Relaxed structures: In3Ga2P4Sb

Biaxial strain was applied to In3Ga2P4Sb in the (0001) plane. Positive strain is tensile. Indices refer to the conventional cell of the ordered crystal (R3m). The atoms and the rest of the lattice relaxed, so that the only stress is the imposed one.

In3Ga2P4Sb (R3m), relaxed in N12 (VASP):
{"group": "R3m", "cell": {"a": 4.093, "c": 50.781}, "sites": [["Ga", "3a", 0, 0, 0.6045], ["Ga", "3a", 0, 0, 0.9974], ["In", "3a", 0, 0, 0.2081], ["In", "3a", 0, 0, 0.3943], ["In", "3a", 0, 0, 0.7942], ["P", "3a", 0, 0, 0.3444], ["P", "3a", 0, 0, 0.5582], ["P", "3a", 0, 0, 0.745], ["P", "3a", 0, 0, 0.951], ["Sb", "3a", 0, 0, 0.153]]}

In3Ga2P4Sb (R3m), relaxed in optB88-vdW (VASP):
{"group": "R3m", "cell": {"a": 4.167, "c": 51.634}, "sites": [["Ga", "3a", 0, 0, 0.6046], ["Ga", "3a", 0, 0, 0.9975], ["In", "3a", 0, 0, 0.2079], ["In", "3a", 0, 0, 0.3942], ["In", "3a", 0, 0, 0.7942], ["P", "3a", 0, 0, 0.3443], ["P", "3a", 0, 0, 0.5583], ["P", "3a", 0, 0, 0.7449], ["P", "3a", 0, 0, 0.9512], ["Sb", "3a", 0, 0, 0.1529]]}

In3Ga2P4Sb (R3m), relaxed in r2SCAN+D4 (our DFT code):
{"group": "R3m", "cell": {"a": 4.115, "c": 51.008}, "sites": [["Ga", "3a", 0, 0, 0.0025], ["Ga", "3a", 0, 0, 0.3954], ["In", "3a", 0, 0, 0.2058], ["In", "3a", 0, 0, 0.6059], ["In", "3a", 0, 0, 0.7921], ["P", "3a", 0, 0, 0.0488], ["P", "3a", 0, 0, 0.2551], ["P", "3a", 0, 0, 0.4417], ["P", "3a", 0, 0, 0.6558], ["Sb", "3a", 0, 0, 0.847]]}

In3Ga2P4Sb (R3m), relaxed in HSE06 (our DFT code):
{"group": "R3m", "cell": {"a": 4.131, "c": 51.179}, "sites": [["Ga", "3a", 0, 0, 0.604], ["Ga", "3a", 0, 0, 0.9976], ["In", "3a", 0, 0, 0.2072], ["In", "3a", 0, 0, 0.3948], ["In", "3a", 0, 0, 0.7947], ["P", "3a", 0, 0, 0.3448], ["P", "3a", 0, 0, 0.5577], ["P", "3a", 0, 0, 0.7453], ["P", "3a", 0, 0, 0.9512], ["Sb", "3a", 0, 0, 0.1526]]}

In3Ga2P4Sb (R3m), relaxed in LDA (SIESTA):
{"group": "R3m", "cell": {"a": 4.1, "c": 50.736}, "sites": [["Ga", "3a", 0, 0, 0.0024], ["Ga", "3a", 0, 0, 0.3953], ["In", "3a", 0, 0, 0.2057], ["In", "3a", 0, 0, 0.6057], ["In", "3a", 0, 0, 0.7923], ["P", "3a", 0, 0, 0.0489], ["P", "3a", 0, 0, 0.255], ["P", "3a", 0, 0, 0.4419], ["P", "3a", 0, 0, 0.6557], ["Sb", "3a", 0, 0, 0.8471]]}

In3Ga2P4Sb (R3m), -0.8% biaxial strain in the (0001) plane, relaxed in r2SCAN (our DFT code):
{"group": "R3m", "cell": {"a": 4.098, "c": 51.387}, "sites": [["Ga", "3a", 0, 0, 0.0026], ["Ga", "3a", 0, 0, 0.3955], ["In", "3a", 0, 0, 0.2059], ["In", "3a", 0, 0, 0.606], ["In", "3a", 0, 0, 0.7922], ["P", "3a", 0, 0, 0.0487], ["P", "3a", 0, 0, 0.2549], ["P", "3a", 0, 0, 0.4416], ["P", "3a", 0, 0, 0.6557], ["Sb", "3a", 0, 0, 0.8469]]}

In3Ga2P4Sb (R3m), -0.8% biaxial strain in the (0001) plane, relaxed in PBEsol (our DFT code):
{"group": "R3m", "cell": {"a": 4.079, "c": 51.198}, "sites": [["Ga", "3a", 0, 0, 0.6046], ["Ga", "3a", 0, 0, 0.9975], ["In", "3a", 0, 0, 0.2078], ["In", "3a", 0, 0, 0.394], ["In", "3a", 0, 0, 0.794], ["P", "3a", 0, 0, 0.3443], ["P", "3a", 0, 0, 0.5584], ["P", "3a", 0, 0, 0.745], ["P", "3a", 0, 0, 0.9512], ["Sb", "3a", 0, 0, 0.1531]]}

In3Ga2P4Sb (R3m), -0.8% biaxial strain in the (0001) plane, relaxed in N12 (VASP):
{"group": "R3m", "cell": {"a": 4.06, "c": 50.992}, "sites": [["Ga", "3a", 0, 0, 0.6045], ["Ga", "3a", 0, 0, 0.9973], ["In", "3a", 0, 0, 0.208], ["In", "3a", 0, 0, 0.3941], ["In", "3a", 0, 0, 0.794], ["P", "3a", 0, 0, 0.3444], ["P", "3a", 0, 0, 0.5584], ["P", "3a", 0, 0, 0.7451], ["P", "3a", 0, 0, 0.9511], ["Sb", "3a", 0, 0, 0.1532]]}

In3Ga2P4Sb (R3m), -0.8% biaxial strain in the (0001) plane, relaxed in r2SCAN+D4 (our DFT code):
{"group": "R3m", "cell": {"a": 4.082, "c": 51.222}, "sites": [["Ga", "3a", 0, 0, 0.6046], ["Ga", "3a", 0, 0, 0.9974], ["In", "3a", 0, 0, 0.2078], ["In", "3a", 0, 0, 0.3939], ["In", "3a", 0, 0, 0.7941], ["P", "3a", 0, 0, 0.3442], ["P", "3a", 0, 0, 0.5585], ["P", "3a", 0, 0, 0.745], ["P", "3a", 0, 0, 0.9513], ["Sb", "3a", 0, 0, 0.1532]]}

In3Ga2P4Sb (R3m), -0.8% biaxial strain in the (0001) plane, relaxed in HSE06 (our DFT code):
{"group": "R3m", "cell": {"a": 4.098, "c": 51.391}, "sites": [["Ga", "3a", 0, 0, 0.0025], ["Ga", "3a", 0, 0, 0.3961], ["In", "3a", 0, 0, 0.2054], ["In", "3a", 0, 0, 0.6054], ["In", "3a", 0, 0, 0.7929], ["P", "3a", 0, 0, 0.0487], ["P", "3a", 0, 0, 0.2546], ["P", "3a", 0, 0, 0.4421], ["P", "3a", 0, 0, 0.6552], ["Sb", "3a", 0, 0, 0.8472]]}

In3Ga2P4Sb (R3m), +0.8% biaxial strain in the (0001) plane, relaxed in r2SCAN (our DFT code):
{"group": "R3m", "cell": {"a": 4.164, "c": 50.972}, "sites": [["Ga", "3a", 0, 0, 0.0024], ["Ga", "3a", 0, 0, 0.3954], ["In", "3a", 0, 0, 0.2056], ["In", "3a", 0, 0, 0.6056], ["In", "3a", 0, 0, 0.792], ["P", "3a", 0, 0, 0.0489], ["P", "3a", 0, 0, 0.2551], ["P", "3a", 0, 0, 0.4419], ["P", "3a", 0, 0, 0.6558], ["Sb", "3a", 0, 0, 0.8473]]}

In3Ga2P4Sb (R3m), +0.8% biaxial strain in the (0001) plane, relaxed in PBEsol (our DFT code):
{"group": "R3m", "cell": {"a": 4.145, "c": 50.755}, "sites": [["Ga", "3a", 0, 0, 0.6047], ["Ga", "3a", 0, 0, 0.9977], ["In", "3a", 0, 0, 0.208], ["In", "3a", 0, 0, 0.3944], ["In", "3a", 0, 0, 0.7944], ["P", "3a", 0, 0, 0.3442], ["P", "3a", 0, 0, 0.5581], ["P", "3a", 0, 0, 0.7448], ["P", "3a", 0, 0, 0.951], ["Sb", "3a", 0, 0, 0.1528]]}

In3Ga2P4Sb (R3m), +0.8% biaxial strain in the (0001) plane, relaxed in N12 (VASP):
{"group": "R3m", "cell": {"a": 4.126, "c": 50.577}, "sites": [["Ga", "3a", 0, 0, 0.0025], ["Ga", "3a", 0, 0, 0.3955], ["In", "3a", 0, 0, 0.2057], ["In", "3a", 0, 0, 0.6055], ["In", "3a", 0, 0, 0.7918], ["P", "3a", 0, 0, 0.0491], ["P", "3a", 0, 0, 0.2551], ["P", "3a", 0, 0, 0.442], ["P", "3a", 0, 0, 0.6557], ["Sb", "3a", 0, 0, 0.8472]]}

In3Ga2P4Sb (R3m), +0.8% biaxial strain in the (0001) plane, relaxed in r2SCAN+D4 (our DFT code):
{"group": "R3m", "cell": {"a": 4.148, "c": 50.8}, "sites": [["Ga", "3a", 0, 0, 0.6046], ["Ga", "3a", 0, 0, 0.9976], ["In", "3a", 0, 0, 0.208], ["In", "3a", 0, 0, 0.3943], ["In", "3a", 0, 0, 0.7944], ["P", "3a", 0, 0, 0.3442], ["P", "3a", 0, 0, 0.5581], ["P", "3a", 0, 0, 0.7449], ["P", "3a", 0, 0, 0.9511], ["Sb", "3a", 0, 0, 0.1528]]}

In3Ga2P4Sb (R3m), +0.8% biaxial strain in the (0001) plane, relaxed in HSE06 (our DFT code):
{"group": "R3m", "cell": {"a": 4.164, "c": 50.979}, "sites": [["Ga", "3a", 0, 0, 0.604], ["Ga", "3a", 0, 0, 0.9977], ["In", "3a", 0, 0, 0.2073], ["In", "3a", 0, 0, 0.3951], ["In", "3a", 0, 0, 0.7949], ["P", "3a", 0, 0, 0.3448], ["P", "3a", 0, 0, 0.5576], ["P", "3a", 0, 0, 0.7452], ["P", "3a", 0, 0, 0.9511], ["Sb", "3a", 0, 0, 0.1524]]}

In3Ga2P4Sb (R3m), +1.6% biaxial strain in the (0001) plane, relaxed in r2SCAN (our DFT code):
{"group": "R3m", "cell": {"a": 4.197, "c": 50.772}, "sites": [["Ga", "3a", 0, 0, 0.6046], ["Ga", "3a", 0, 0, 0.9977], ["In", "3a", 0, 0, 0.2081], ["In", "3a", 0, 0, 0.3946], ["In", "3a", 0, 0, 0.7946], ["P", "3a", 0, 0, 0.3442], ["P", "3a", 0, 0, 0.5579], ["P", "3a", 0, 0, 0.7448], ["P", "3a", 0, 0, 0.951], ["Sb", "3a", 0, 0, 0.1525]]}

In3Ga2P4Sb (R3m), +1.6% biaxial strain in the (0001) plane, relaxed in PBEsol (our DFT code):
{"group": "R3m", "cell": {"a": 4.177, "c": 50.546}, "sites": [["Ga", "3a", 0, 0, 0.6047], ["Ga", "3a", 0, 0, 0.9978], ["In", "3a", 0, 0, 0.2081], ["In", "3a", 0, 0, 0.3946], ["In", "3a", 0, 0, 0.7945], ["P", "3a", 0, 0, 0.3442], ["P", "3a", 0, 0, 0.5579], ["P", "3a", 0, 0, 0.7447], ["P", "3a", 0, 0, 0.9509], ["Sb", "3a", 0, 0, 0.1526]]}

In3Ga2P4Sb (R3m), +1.6% biaxial strain in the (0001) plane, relaxed in N12 (VASP):
{"group": "R3m", "cell": {"a": 4.158, "c": 50.377}, "sites": [["Ga", "3a", 0, 0, 0.6046], ["Ga", "3a", 0, 0, 0.9976], ["In", "3a", 0, 0, 0.2083], ["In", "3a", 0, 0, 0.3946], ["In", "3a", 0, 0, 0.7945], ["P", "3a", 0, 0, 0.3443], ["P", "3a", 0, 0, 0.5579], ["P", "3a", 0, 0, 0.7448], ["P", "3a", 0, 0, 0.9508], ["Sb", "3a", 0, 0, 0.1527]]}

In3Ga2P4Sb (R3m), +1.6% biaxial strain in the (0001) plane, relaxed in optB88-vdW (VASP):
{"group": "R3m", "cell": {"a": 4.233, "c": 51.223}, "sites": [["Ga", "3a", 0, 0, 0.0023], ["Ga", "3a", 0, 0, 0.3954], ["In", "3a", 0, 0, 0.2054], ["In", "3a", 0, 0, 0.6054], ["In", "3a", 0, 0, 0.792], ["P", "3a", 0, 0, 0.049], ["P", "3a", 0, 0, 0.2552], ["P", "3a", 0, 0, 0.4421], ["P", "3a", 0, 0, 0.6558], ["Sb", "3a", 0, 0, 0.8475]]}

In3Ga2P4Sb (R3m), +1.6% biaxial strain in the (0001) plane, relaxed in r2SCAN+D4 (our DFT code):
{"group": "R3m", "cell": {"a": 4.181, "c": 50.596}, "sites": [["Ga", "3a", 0, 0, 0.0023], ["Ga", "3a", 0, 0, 0.3954], ["In", "3a", 0, 0, 0.2054], ["In", "3a", 0, 0, 0.6054], ["In", "3a", 0, 0, 0.7919], ["P", "3a", 0, 0, 0.049], ["P", "3a", 0, 0, 0.2552], ["P", "3a", 0, 0, 0.4421], ["P", "3a", 0, 0, 0.6558], ["Sb", "3a", 0, 0, 0.8474]]}

In3Ga2P4Sb (R3m), +1.6% biaxial strain in the (0001) plane, relaxed in HSE06 (our DFT code):
{"group": "R3m", "cell": {"a": 4.197, "c": 50.783}, "sites": [["Ga", "3a", 0, 0, 0.604], ["Ga", "3a", 0, 0, 0.9978], ["In", "3a", 0, 0, 0.2073], ["In", "3a", 0, 0, 0.3952], ["In", "3a", 0, 0, 0.7951], ["P", "3a", 0, 0, 0.3447], ["P", "3a", 0, 0, 0.5574], ["P", "3a", 0, 0, 0.7452], ["P", "3a", 0, 0, 0.9511], ["Sb", "3a", 0, 0, 0.1522]]}

In3Ga2P4Sb (R3m), +1.6% biaxial strain in the (0001) plane, relaxed in LDA (SIESTA):
{"group": "R3m", "cell": {"a": 4.165, "c": 50.304}, "sites": [["Ga", "3a", 0, 0, 0.6047], ["Ga", "3a", 0, 0, 0.9978], ["In", "3a", 0, 0, 0.2079], ["In", "3a", 0, 0, 0.3947], ["In", "3a", 0, 0, 0.7947], ["P", "3a", 0, 0, 0.3442], ["P", "3a", 0, 0, 0.5577], ["P", "3a", 0, 0, 0.7448], ["P", "3a", 0, 0, 0.9509], ["Sb", "3a", 0, 0, 0.1525]]}

In3Ga2P4Sb (R3m), +1.6% biaxial strain in the (0001) plane, other dimensions held, relaxed in r2SCAN (our DFT code):
{"group": "R3m", "cell": {"a": 4.197, "c": 51.177}, "sites": [["Ga", "3a", 0, 0, 0.6045], ["Ga", "3a", 0, 0, 0.9976], ["In", "3a", 0, 0, 0.208], ["In", "3a", 0, 0, 0.3945], ["In", "3a", 0, 0, 0.7945], ["P", "3a", 0, 0, 0.3443], ["P", "3a", 0, 0, 0.558], ["P", "3a", 0, 0, 0.7449], ["P", "3a", 0, 0, 0.9511], ["Sb", "3a", 0, 0, 0.1526]]}

In3Ga2P4Sb (R3m), +1.6% biaxial strain in the (0001) plane, other dimensions held, relaxed in PBEsol (our DFT code):
{"group": "R3m", "cell": {"a": 4.177, "c": 50.975}, "sites": [["Ga", "3a", 0, 0, 0.6046], ["Ga", "3a", 0, 0, 0.9977], ["In", "3a", 0, 0, 0.208], ["In", "3a", 0, 0, 0.3945], ["In", "3a", 0, 0, 0.7945], ["P", "3a", 0, 0, 0.3443], ["P", "3a", 0, 0, 0.558], ["P", "3a", 0, 0, 0.7449], ["P", "3a", 0, 0, 0.951], ["Sb", "3a", 0, 0, 0.1526]]}

In3Ga2P4Sb (R3m), +1.6% biaxial strain in the (0001) plane, other dimensions held, relaxed in N12 (VASP):
{"group": "R3m", "cell": {"a": 4.158, "c": 50.786}, "sites": [["Ga", "3a", 0, 0, 0.6045], ["Ga", "3a", 0, 0, 0.9975], ["In", "3a", 0, 0, 0.2082], ["In", "3a", 0, 0, 0.3946], ["In", "3a", 0, 0, 0.7944], ["P", "3a", 0, 0, 0.3444], ["P", "3a", 0, 0, 0.558], ["P", "3a", 0, 0, 0.7449], ["P", "3a", 0, 0, 0.951], ["Sb", "3a", 0, 0, 0.1527]]}

In3Ga2P4Sb (R3m), +1.6% biaxial strain in the (0001) plane, other dimensions held, relaxed in r2SCAN+D4 (our DFT code):
{"group": "R3m", "cell": {"a": 4.181, "c": 51.009}, "sites": [["Ga", "3a", 0, 0, 0.0024], ["Ga", "3a", 0, 0, 0.3954], ["In", "3a", 0, 0, 0.2055], ["In", "3a", 0, 0, 0.6055], ["In", "3a", 0, 0, 0.792], ["P", "3a", 0, 0, 0.0489], ["P", "3a", 0, 0, 0.2551], ["P", "3a", 0, 0, 0.442], ["P", "3a", 0, 0, 0.6558], ["Sb", "3a", 0, 0, 0.8473]]}

In3Ga2P4Sb (R3m), +1.6% biaxial strain in the (0001) plane, other dimensions held, relaxed in HSE06 (our DFT code):
{"group": "R3m", "cell": {"a": 4.197, "c": 51.181}, "sites": [["Ga", "3a", 0, 0, 0.6039], ["Ga", "3a", 0, 0, 0.9977], ["In", "3a", 0, 0, 0.2073], ["In", "3a", 0, 0, 0.3952], ["In", "3a", 0, 0, 0.795], ["P", "3a", 0, 0, 0.3448], ["P", "3a", 0, 0, 0.5575], ["P", "3a", 0, 0, 0.7453], ["P", "3a", 0, 0, 0.9511], ["Sb", "3a", 0, 0, 0.1523]]}
